Tetragonal MoRuNiAl from first principles

This crystal was derived from TaRuNiAl (P4mm; itself made from RuAl by substitution) by replacing Ta by Mo.

We optimised the atoms and lattice with plane-wave PBEsol in our DFT code, keeping the symmetry. For comparison we relaxed it with the machine-learned potential MACE-MPA-0.

Computing times, on virtual CPUs of a shared Intel Xeon (Granite Rapids) server
Method | k-points | One run
PBEsol (our DFT code) | 14×14×7 | 62 s on 1 CPU
SCAN (VASP) | 14×14×7 | not given
MACE-MPA-0 | n/a | under 1 s on 1 CPU
One run is the wall time to compute the 4-atom cell from scratch, at fixed geometry with those k-points, plus any analysis of its bands, orbitals and charges, which differs between methods.

The properties listed below are for a state with no moment on Ni. The plasma energy is the unscreened one, from the bands' slopes on the Fermi surface, which was sampled on a fine grid of its own, and not on the k-mesh. It is not the plasmon's energy, which is shifted by transitions between bands. Among metals that have been measured, Drude fits to optical data mostly come within 10% of such values for simple and noble metals. They are up to about 40% lower for transition metals and their compounds, and lower still for strongly correlated ones. The mean over directions is a root mean square. The product ρλ of resistivity and mean free path follows from the Fermi surface alone, which was sampled on a fine grid of its own, and not on the k-mesh. It assumes one mean free path λ for all electrons, and gives neither ρ nor λ by itself. The smaller it is, the less resistivity a thin film's or wire's surfaces add. As a guide to real films it is rough: among metals that have been measured, fits to resistivity against thickness match it for some, and are larger for most, at times tenfold. The mean over directions is a harmonic one, and can be far from the value in any one direction: here the values in the basal plane and along c differ by a factor of up to 2.4.

The crystal is tetragonal (P4mm). Its primitive cell in JSON:
{"lattice_angstrom": [[2.8042, 0.0, 0.0], [0.0, 2.8042, 0.0], [0.0, 0.0, 6.6442]], "species": ["Al", "Ni", "Ru", "Mo"], "fractional": [[0.0, 0.0, 0.9913], [0.5, 0.5, 0.7707], [0.5, 0.5, 0.2368], [0.0, 0.0, 0.5012]]}

At 0 K, MACE-MPA-0 finds no imaginary vibration in a supercell of 16 atoms.

Property | PBEsol | MACE-MPA-0
Formation energy (eV/atom) | −0.306 | −0.311
Volume per atom (Å³) | 13.06 | 13.52
Drude plasma energy (mean over directions), in eV | 4.85 | n/a
Resistivity times mean free path, ρλ (mean over directions), in 10⁻¹⁶ Ω m² | 8.87 | n/a

It has no band gap in PBEsol, and the states at the Fermi level are mainly Mo d, Ru d and Ni d.